Computed properties of In2GaP2Sb (I4mm)

In2GaP2Sb was modelled from In2GaAs2Sb (I4mm; itself made from InAs by substitution) by replacing As by P.

PBE: plane-wave DFT, gave the structure
PET-MAD-S 1.6: machine-learned potential, relaxed for itself

Computing times, on virtual CPUs of a shared Intel Xeon (Granite Rapids) server
Method | k-points | One run
PBE | 9×9×9 | 84 s on 1 CPU
r2SCAN+SOC | 9×9×9 | 8.3 min on 1 CPU
PET-MAD-S 1.6 | n/a | under 1 s on 1 CPU
One run is the wall time to compute the 6-atom cell from scratch, at fixed geometry with those k-points, plus any analysis of its bands, orbitals and charges, which differs between methods.

A machine-learned potential finds that this structure, once disturbed, distorts and gains at least 195 meV per atom. The density of states is a broadened average over interpolated bands, and can be 20% or more from the value at the Fermi level itself. The formation energy's elemental references include orthorhombic P.

{"space_group": "I4mm (No. 107)", "abc_angstrom": [4.054, 4.054, 16.706], "angles": [90, 90, 90], "sites": [["Ga", "2a", 0, 0, 0.5122], ["P", "2a", 0, 0, 0.9989], ["P", "2a", 0, 0, 0.6609], ["In", "2a", 0, 0, 0.1568], ["In", "2a", 0, 0, 0.8305], ["Sb", "2a", 0, 0, 0.3409]]}

At 0 K, PET-MAD-S 1.6 finds it unstable, with imaginary vibration at the zone centre (down to 173i cm⁻¹). In PBE it is unstable against its elements.

Method | Formation energy (eV/atom) | Volume per atom (Å³) | Density of states at E_F (states/eV per atom)
PBE | 0.121 | 22.88 | 0.54
PET-MAD-S 1.6 | 0.061 | 22.20 | n/a

It has no band gap in PBE. With 12×12×12 k-points in place of 9×9×9, PBE gives a density of states at E_F of 0.59 states/eV per atom.